Relaxed structures: BaPb3

In BaPb3, every Ba atom was replaced by K, Sr or Eu. Each began in the structure of BaPb3, and the atoms and the lattice relaxed within its symmetry.

BaPb3 (R-3m), relaxed in WC (SIESTA):
{"group": "R-3m", "cell": {"a": 7.267, "c": 25.983}, "sites": [["Ba", "3a", 0, 0, 0], ["Ba", "6c", 0, 0, 0.218], ["Pb", "9e", 0, 0.5, 0], ["Pb", "18h", 0.0371, 0.5186, 0.2232]]}

KPb3 (R-3m), unstable to distortion according to a learned potential, relaxed in PBEsol (VASP):
{"group": "R-3m", "cell": {"a": 7.233, "c": 25.252}, "sites": [["K", "3a", 0, 0, 0], ["K", "6c", 0, 0, 0.2156], ["Pb", "9e", 0, 0.5, 0], ["Pb", "18h", 0.0355, 0.5178, 0.2243]]}

KPb3 (R-3m), unstable to distortion according to a learned potential, relaxed in WC (SIESTA):
{"group": "R-3m", "cell": {"a": 7.235, "c": 25.429}, "sites": [["K", "3a", 0, 0, 0], ["K", "6c", 0, 0, 0.2168], ["Pb", "9e", 0, 0.5, 0], ["Pb", "18h", 0.0309, 0.5154, 0.2239]]}

SrPb3 (R-3m), relaxed in r2SCAN (VASP):
{"group": "R-3m", "cell": {"a": 7.124, "c": 26.136}, "sites": [["Pb", "9e", 0, 0.5, 0], ["Pb", "18h", 0.0294, 0.5147, 0.2227], ["Sr", "3a", 0, 0, 0], ["Sr", "6c", 0, 0, 0.2202]]}

SrPb3 (R-3m), relaxed in PBEsol (VASP):
{"group": "R-3m", "cell": {"a": 7.011, "c": 25.846}, "sites": [["Pb", "9e", 0, 0.5, 0], ["Pb", "18h", 0.0222, 0.5111, 0.2225], ["Sr", "3a", 0, 0, 0], ["Sr", "6c", 0, 0, 0.2211]]}

SrPb3 (R-3m), relaxed in WC (SIESTA):
{"group": "R-3m", "cell": {"a": 7.035, "c": 26.067}, "sites": [["Pb", "9e", 0, 0.5, 0], ["Pb", "18h", 0.0186, 0.5093, 0.2223], ["Sr", "3a", 0, 0, 0], ["Sr", "6c", 0, 0, 0.2216]]}
